Relaxed structures: InGaN2

One point defect at a time was put into strained InGaN2: N vacancy (next to 1 Ga and 3 In); Ga vacancy (site 1 of 2). The perfect cell has 32 atoms. Its lattice was held, and the atoms relaxed.

InGaN2 (P3m1), under +1.5% of biaxial strain in the (0001) plane (on the ordered crystal's own axes), relaxed in PBEsol (VASP):
{"group": "P3m1", "cell": {"a": 3.404, "c": 10.901}, "sites": [["Ga", "1a", 0, 0, 0.758], ["Ga", "1c", "2/3", "1/3", 0.9883], ["In", "1a", 0, 0, 0.2401], ["In", "1c", "2/3", "1/3", 0.5099], ["N", "1a", 0, 0, 0.0402], ["N", "1a", 0, 0, 0.581], ["N", "1c", "2/3", "1/3", 0.3126], ["N", "1c", "2/3", "1/3", 0.8097]]}

A neutral N vacancy (next to 1 Ga and 3 In) in InGaN2 (P3m1), under +1.5% of biaxial strain in the (0001) plane (on the ordered crystal's own axes), 32-atom cell, relaxed in PBEsol (VASP):
{"group": "P3m1", "cell": {"a": 6.809, "c": 10.901}, "sites": [["Ga", "1a", 0, 0, 0.9887], ["Ga", "1c", "2/3", "1/3", 0.7733], ["Ga", "3d", 0.0031, 0.5015, 0.9897], ["Ga", "3d", 0.1655, 0.331, 0.7561], ["In", "1a", 0, 0, 0.5079], ["In", "1c", "2/3", "1/3", 0.2374], ["In", "3d", 0.167, 0.3341, 0.2413], ["In", "3d", 0.5097, 0.0194, 0.5113], ["N", "1a", 0, 0, 0.3116], ["N", "1a", 0, 0, 0.8092], ["N", "1c", "2/3", "1/3", 0.036], ["N", "3d", 0.0001, 0.5001, 0.8082], ["N", "3d", 0.1669, 0.3337, 0.0394], ["N", "3d", 0.1681, 0.3362, 0.5792], ["N", "3d", 0.501, 0.002, 0.3131]]}

A neutral Ga vacancy (site 1 of 2) in InGaN2 (P3m1), under +1.5% of biaxial strain in the (0001) plane (on the ordered crystal's own axes), 32-atom cell, spin-polarized, relaxed in PBEsol (VASP):
{"group": "P3m1", "cell": {"a": 6.809, "c": 10.901}, "sites": [["Ga", "1b", "1/3", "2/3", 0.9899], ["Ga", "3d", 0.0025, 0.5012, 0.757], ["Ga", "3d", 0.3349, 0.1675, 0.9884], ["In", "1a", 0, 0, 0.2399], ["In", "1b", "1/3", "2/3", 0.5083], ["In", "3d", 0.0006, 0.5003, 0.2403], ["In", "3d", 0.337, 0.1685, 0.5111], ["N", "1a", 0, 0, 0.0381], ["N", "1a", 0, 0, 0.5608], ["N", "1b", "1/3", "2/3", 0.3129], ["N", "1b", "1/3", "2/3", 0.81], ["N", "3d", 0.0023, 0.5012, 0.5803], ["N", "3d", 0.0025, 0.5013, 0.0427], ["N", "3d", 0.3339, 0.167, 0.3126], ["N", "3d", 0.381, 0.1905, 0.8149]]}
